Relaxed structures: Zr3RuFe2

Films of Zr3RuFe2 with (101) faces were cut to different thicknesses. Each has the bulk's composition, and bare surfaces. Indices refer to the conventional cell of the ordered crystal (P4/mmm). On the cubic axes of the simpler crystal in which Fe and Ru aren't told apart, (101) is of the type {310}. The in-plane lattice was held at the bulk's, and all atoms relaxed.

The (101) surface of Zr3RuFe2 (P4/mmm), 6.0 Å film, spin-polarized, relaxed in PBEsol:
12
Lattice="9.9824 0 0 0 3.1684 0 0 0 18.0222" pbc="T T F"
Zr 5.852 0 6.689
Fe 0.817 1.584 6.704
Zr 8.932 0 7.513
Ru 4.144 1.584 7.597
Zr 1.977 0 8.303
Fe 6.977 1.584 8.546
Fe 9.971 1.584 9.477
Zr 4.988 0 9.719
Ru 2.821 1.584 10.425
Zr 8.016 0 10.51
Zr 1.114 0 11.333
Fe 6.148 1.584 11.318

The (101) surface of Zr3RuFe2 (P4/mmm), 6.0 Å film, spin-polarized, relaxed in r2SCAN (doubtful):
12
Lattice="10.2304 0 0 0 3.2273 0 0 0 18.0222" pbc="T T F"
Fe 1.01 1.614 6.41
Zr 5.969 0 6.696
Zr 9.184 0 7.495
Ru 4.248 1.614 7.606
Zr 2.086 0 8.271
Fe 7.15 1.614 8.582
Fe 10.219 1.614 9.44
Zr 5.052 0 9.751
Ru 2.89 1.614 10.417
Zr 8.185 0 10.527
Zr 1.17 0 11.327
Fe 6.128 1.614 11.612

The (101) surface of Zr3RuFe2 (P4/mmm), 9.0 Å film, spin-polarized, relaxed in PBEsol:
18
Lattice="9.9824 0 0 0 3.1684 0 0 0 21.0268" pbc="T T F"
Zr 5.892 0 6.631
Fe 0.865 1.584 6.883
Zr 8.999 0 7.503
Ru 4.158 1.584 7.547
Zr 2.003 0 8.396
Fe 6.974 1.584 8.498
Fe 9.923 1.584 9.487
Zr 5.023 0 9.609
Zr 7.971 0 10.513
Ru 2.98 1.584 10.513
Zr 0.937 0 11.417
Fe 6.019 1.584 11.54
Fe 8.968 1.584 12.529
Zr 3.957 0 12.631
Zr 6.943 0 13.524
Ru 1.802 1.584 13.48
Fe 5.095 1.584 14.144
Zr 0.067 0 14.396

The (101) surface of Zr3RuFe2 (P4/mmm), 9.0 Å film, spin-polarized, relaxed in r2SCAN (doubtful):
18
Lattice="10.2304 0 0 0 3.2273 0 0 0 21.0268" pbc="T T F"
Fe 1.202 1.614 6.5
Zr 5.974 0 6.575
Zr 9.231 0 7.45
Ru 4.208 1.614 7.551
Zr 2.119 0 8.411
Fe 7.16 1.614 8.4
Fe 10.198 1.614 9.364
Zr 5.16 0 9.597
Zr 8.169 0 10.513
Ru 3.054 1.614 10.513
Zr 0.947 0 11.43
Fe 6.14 1.614 11.663
Zr 3.989 0 12.615
Fe 9.178 1.614 12.627
Ru 1.9 1.614 13.476
Zr 7.108 0 13.577
Zr 0.134 0 14.451
Fe 4.905 1.614 14.527

The (101) surface of Zr3RuFe2 (P4/mmm), 12.0 Å film, spin-polarized, relaxed in PBEsol:
24
Lattice="9.9824 0 0 0 3.1684 0 0 0 24.0313" pbc="T T F"
Zr 5.881 0 6.602
Fe 0.857 1.584 6.906
Zr 8.993 0 7.49
Ru 4.151 1.584 7.546
Zr 1.992 0 8.416
Fe 6.97 1.584 8.485
Fe 9.928 1.584 9.508
Zr 5.037 0 9.583
Zr 7.982 0 10.498
Ru 2.991 1.584 10.532
Zr 0.948 0 11.447
Fe 5.995 1.584 11.563
Fe 8.942 1.584 12.468
Zr 4.006 0 12.585
Zr 6.954 0 13.533
Ru 1.962 1.584 13.5
Zr 9.9 0 14.449
Fe 5.008 1.584 14.523
Fe 7.967 1.584 15.547
Zr 2.962 0 15.615
Zr 5.943 0 16.542
Ru 0.803 1.584 16.485
Fe 4.097 1.584 17.125
Zr 9.056 0 17.429

The (101) surface of Zr3RuFe2 (P4/mmm), 12.0 Å film, spin-polarized, relaxed in r2SCAN (doubtful):
24
Lattice="10.2304 0 0 0 3.2273 0 0 0 24.0313" pbc="T T F"
Zr 5.95 0 6.543
Fe 1.211 1.614 6.489
Zr 9.23 0 7.419
Ru 4.186 1.614 7.533
Fe 7.145 1.614 8.339
Zr 2.112 0 8.407
Fe 10.208 1.614 9.353
Zr 5.16 0 9.566
Zr 8.166 0 10.467
Ru 3.062 1.614 10.526
Zr 0.979 0 11.438
Fe 6.13 1.614 11.569
Fe 9.177 1.614 12.462
Zr 4.098 0 12.593
Ru 2.015 1.614 13.505
Zr 7.142 0 13.564
Zr 10.147 0 14.465
Fe 5.099 1.614 14.678
Zr 2.965 0 15.624
Fe 8.162 1.614 15.692
Ru 0.891 1.614 16.498
Zr 6.077 0 16.613
Zr 9.357 0 17.489
Fe 3.866 1.614 17.542
